Computed properties of Ti2H3Br3 (Amm2)

Ti2H3Br3 was derived from Ti2Cl3Br3 (Amm2) by replacing Cl by H.

Method
We optimised the atoms and lattice with plane-wave rev-vdW-DF2 in VASP, keeping the symmetry. We then ran the hybrid HSE06+D3(BJ) (VASP) on the result. For comparison we relaxed it with r2SCAN+D3(BJ) (GPAW).

Computing times, on virtual CPUs of a shared Intel Xeon server
Method | k-points | One run
rev-vdW-DF2 (VASP) | 7×7×7 | not given
r2SCAN+D3(BJ) (GPAW) | 7×7×7 | 5.5 min on 8 CPUs
HSE06+D3(BJ) (VASP) | 6×6×6 | not given
PBEsol+DMFT (w2dynamics) | 6×6×6 | not given
One run is the wall time to compute the 8-atom cell from scratch, at fixed geometry with those k-points, plus any analysis of its bands, orbitals and charges, which differs between methods. HSE06+D3(BJ) (VASP) takes its exact exchange from every second k-point along each axis. DMFT's k-points and times are for primitive cells, which can have fewer atoms, and one run covers its bands and all the iterations of its loop.

An atom moved by 1.1 Å as the cell relaxed, so its bonds may not be those that it was built with. The cell's proportions changed by 71% as it relaxed. The formation energy's elemental references include the Br2 molecule. HSE06+D3(BJ) tends to make a metal's bands too wide and its moments too large, so a GGA is often nearer to measurement. The density of states is a broadened average over interpolated bands, and can be 20% or more from the value at the Fermi level itself. The spins were started parallel, and another order may lie lower.

Structure
data_Ti2H3Br3
_symmetry_space_group_name_H-M 'Amm2'
_symmetry_Int_Tables_number 38
_cell_length_a 5.326
_cell_length_b 8.137
_cell_length_c 8.1
_cell_angle_alpha 90
_cell_angle_beta 90
_cell_angle_gamma 90
loop_
_atom_site_label
_atom_site_fract_x
_atom_site_fract_y
_atom_site_fract_z
H1 0.5 0 0.1652
H2 0 0.1273 0.1042
Ti1 0.2446 0 0.0023
Br1 0 0 0.7372
Br2 0.5 0.2454 0.4362

Properties
Formation energy (eV/atom): rev-vdW-DF2 gives −0.694, r2SCAN+D3(BJ) gives −0.765
Spin moment per atom (μB): rev-vdW-DF2 gives 0.07, HSE06+D3(BJ) gives 0.04, r2SCAN+D3(BJ) gives 0.07
Volume per atom (Å³): rev-vdW-DF2 gives 21.94, r2SCAN+D3(BJ) gives 21.60
Density of states at E_F (states/eV per atom): rev-vdW-DF2 gives 0.39, HSE06+D3(BJ) gives 0.10, r2SCAN+D3(BJ) gives 0.28

It has no band gap in rev-vdW-DF2, and the states at the Fermi level are mainly Ti d. It has none in HSE06+D3(BJ) either. Dynamical mean-field theory (PBEsol+DMFT in w2dynamics; U = 4.6 eV and J = 0.57 eV on Ti d; a static U of 3 eV on Br p) describes the paramagnet at 600 K. Such results depend on U and J, and some true Mott insulators stay metals. The paramagnet is a Fermi liquid. It has a mass enhancement of 1.6 and no large unscreened d moment.